Relaxed structures: Co4PdNi

Films of Co4PdNi with (010) faces were cut to different thicknesses. Each has the bulk's composition, and bare surfaces. Indices refer to the conventional cell of the ordered crystal (Amm2). The in-plane lattice was held at the bulk's, and all atoms relaxed.

The (010) surface of Co4PdNi (Amm2), 3.8 Å film, spin-polarized, relaxed in PBEsol:
18
Lattice="13.1032 0 0 0 4.0359 0 0 0 15.5403" pbc="T T F"
Pd 5.1 0 6.366
Co 0.81 0 6.631
Co 9.267 0 6.629
Co 3.622 2.018 6.646
Co 7.996 2.018 6.633
Ni 12.585 2.018 6.611
Co 2.899 0 7.77
Co 7.213 0 7.77
Pd 11.567 0 7.77
Co 1.545 2.018 7.77
Ni 5.849 2.018 7.77
Co 10.096 2.018 7.77
Co 0.81 0 8.909
Co 9.267 0 8.911
Co 3.622 2.018 8.894
Co 7.996 2.018 8.907
Ni 12.585 2.018 8.929
Pd 5.1 0 9.174

The (010) surface of Co4PdNi (Amm2), 3.8 Å film, spin-polarized, relaxed in r2SCAN:
18
Lattice="13.1684 0 0 0 4.0576 0 0 0 15.5403" pbc="T T F"
Pd 5.137 0 6.312
Co 0.887 0 6.589
Co 9.293 0 6.627
Co 3.579 2.029 6.558
Co 8.029 2.029 6.631
Ni 12.625 2.029 6.613
Co 3.023 0 7.77
Co 7.218 0 7.77
Pd 11.656 0 7.77
Co 1.534 2.029 7.77
Ni 5.837 2.029 7.77
Co 10.146 2.029 7.77
Co 9.293 0 8.913
Co 8.029 2.029 8.91
Ni 12.625 2.029 8.927
Co 0.887 0 8.952
Co 3.579 2.029 8.982
Pd 5.137 0 9.228

The (010) surface of Co4PdNi (Amm2), 5.1 Å film, spin-polarized, relaxed in PBEsol:
24
Lattice="13.1032 0 0 0 4.0359 0 0 0 16.8105" pbc="T T F"
Ni 12.735 2.018 6.409
Co 0.924 0 6.524
Pd 5.229 0 6.538
Co 9.106 0 6.687
Co 7.796 2.018 6.786
Co 3.713 2.018 6.884
Pd 11.56 0 7.341
Co 10.058 2.018 7.538
Co 1.559 2.018 7.694
Co 2.946 0 7.786
Co 7.214 0 7.984
Ni 5.778 2.018 8.048
Co 0.663 0 8.827
Ni 12.33 2.018 8.763
Co 9.497 0 9.025
Co 8.111 2.018 9.116
Co 3.507 2.018 9.273
Pd 5.008 0 9.469
Co 10.265 2.018 9.927
Co 1.244 2.018 10.025
Co 2.555 0 10.123
Co 7.476 0 10.286
Pd 11.781 0 10.272
Ni 6.184 2.018 10.401

The (010) surface of Co4PdNi (Amm2), 5.1 Å film, spin-polarized, relaxed in r2SCAN:
24
Lattice="13.1684 0 0 0 4.0576 0 0 0 16.8105" pbc="T T F"
Ni 12.775 2.029 6.417
Co 0.993 0 6.535
Pd 5.206 0 6.493
Co 9.161 0 6.636
Co 7.864 2.029 6.719
Co 3.668 2.029 6.77
Pd 11.658 0 7.332
Co 10.122 2.029 7.522
Co 1.534 2.029 7.743
Co 2.997 0 7.848
Co 7.237 0 7.902
Ni 5.796 2.029 8.015
Ni 12.38 2.029 8.796
Co 0.653 0 8.909
Co 9.581 0 8.962
Co 8.118 2.029 9.067
Co 3.537 2.029 9.288
Pd 5.073 0 9.478
Co 10.252 2.029 10.04
Co 1.28 2.029 10.091
Co 2.577 0 10.175
Co 7.577 0 10.276
Pd 11.79 0 10.317
Ni 6.19 2.029 10.393

The (010) surface of Co4PdNi (Amm2), 6.4 Å film, spin-polarized, relaxed in PBEsol:
30
Lattice="13.1032 0 0 0 4.0359 0 0 0 18.0807" pbc="T T F"
Pd 5.107 0 6.35
Ni 12.587 2.018 6.624
Co 0.834 0 6.656
Co 9.304 0 6.663
Co 3.596 2.018 6.734
Co 8.008 2.018 6.674
Pd 11.606 0 7.654
Ni 5.869 2.018 7.724
Co 2.862 0 7.765
Co 7.289 0 7.76
Co 1.492 2.018 7.81
Co 10.107 2.018 7.76
Co 0.781 0 9.04
Pd 5.105 0 9.04
Co 9.374 0 9.04
Co 3.582 2.018 9.04
Co 7.991 2.018 9.04
Ni 12.391 2.018 9.04
Co 2.862 0 10.316
Co 7.289 0 10.321
Co 1.492 2.018 10.27
Co 10.107 2.018 10.321
Pd 11.606 0 10.426
Ni 5.869 2.018 10.357
Co 3.596 2.018 11.347
Co 0.834 0 11.425
Co 9.304 0 11.418
Co 8.008 2.018 11.406
Ni 12.587 2.018 11.456
Pd 5.107 0 11.731

The (010) surface of Co4PdNi (Amm2), 6.4 Å film, spin-polarized, relaxed in r2SCAN:
30
Lattice="13.1684 0 0 0 4.0576 0 0 0 18.0807" pbc="T T F"
Pd 5.125 0 6.3
Co 0.835 0 6.6
Ni 12.614 2.029 6.602
Co 9.366 0 6.652
Co 3.628 2.029 6.664
Co 8.061 2.029 6.657
Pd 11.685 0 7.649
Co 7.311 0 7.721
Ni 5.891 2.029 7.699
Co 10.167 2.029 7.737
Co 2.884 0 7.762
Co 1.47 2.029 7.788
Co 0.82 0 9.04
Pd 5.151 0 9.04
Co 9.41 0 9.04
Co 3.59 2.029 9.04
Co 8.021 2.029 9.04
Ni 12.457 2.029 9.04
Co 2.884 0 10.319
Co 1.47 2.029 10.292
Co 10.167 2.029 10.344
Co 7.311 0 10.36
Pd 11.685 0 10.432
Ni 5.891 2.029 10.381
Co 9.366 0 11.428
Co 3.628 2.029 11.416
Co 8.061 2.029 11.424
Co 0.835 0 11.48
Ni 12.614 2.029 11.479
Pd 5.125 0 11.781

The (010) surface of Co4PdNi (Amm2), 7.6 Å film, spin-polarized, relaxed in PBEsol:
36
Lattice="13.1032 0 0 0 4.0359 0 0 0 19.3508" pbc="T T F"
Pd 5.157 0 6.374
Co 9.258 0 6.643
Ni 12.642 2.018 6.558
Co 0.855 0 6.656
Co 7.937 2.018 6.692
Co 3.659 2.018 6.838
Pd 11.589 0 7.559
Co 10.082 2.018 7.692
Co 2.891 0 7.793
Co 7.275 0 7.812
Co 1.521 2.018 7.802
Ni 5.854 2.018 7.819
Ni 12.419 2.018 8.943
Co 0.792 0 9.021
Co 9.368 0 9.01
Pd 5.087 0 9.091
Co 7.984 2.018 9.061
Co 3.559 2.018 9.163
Co 10.11 2.018 10.188
Co 2.817 0 10.341
Co 7.343 0 10.33
Pd 11.639 0 10.26
Co 1.433 2.018 10.29
Ni 5.867 2.018 10.408
Co 0.723 0 11.539
Co 8.072 2.018 11.549
Ni 12.406 2.018 11.532
Co 9.443 0 11.558
Co 3.53 2.018 11.659
Pd 5.037 0 11.792
Co 10.21 2.018 12.512
Co 2.707 0 12.708
Co 7.406 0 12.695
Co 1.386 2.018 12.659
Ni 6.09 2.018 12.793
Pd 11.709 0 12.977

The (010) surface of Co4PdNi (Amm2), 7.6 Å film, spin-polarized, relaxed in r2SCAN:
36
Lattice="13.1684 0 0 0 4.0576 0 0 0 19.3508" pbc="T T F"
Pd 5.188 0 6.327
Ni 12.652 2.029 6.523
Co 0.856 0 6.595
Co 9.323 0 6.615
Co 7.985 2.029 6.672
Co 3.692 2.029 6.755
Pd 11.663 0 7.548
Co 10.141 2.029 7.666
Co 2.916 0 7.774
Co 7.309 0 7.767
Co 1.492 2.029 7.763
Ni 5.882 2.029 7.8
Ni 12.474 2.029 8.929
Co 0.816 0 9.019
Co 9.404 0 8.999
Pd 5.129 0 9.085
Co 3.561 2.029 9.14
Co 8.029 2.029 9.052
Co 10.145 2.029 10.211
Co 7.401 0 10.332
Pd 11.713 0 10.266
Co 1.445 2.029 10.299
Co 2.82 0 10.352
Ni 5.89 2.029 10.422
Co 0.725 0 11.584
Co 9.5 0 11.576
Co 8.077 2.029 11.588
Ni 12.467 2.029 11.55
Co 3.557 2.029 11.684
Pd 5.078 0 11.803
Co 10.277 2.029 12.596
Co 2.739 0 12.736
Co 1.401 2.029 12.679
Co 7.441 0 12.756
Ni 6.068 2.029 12.828
Pd 11.773 0 13.024
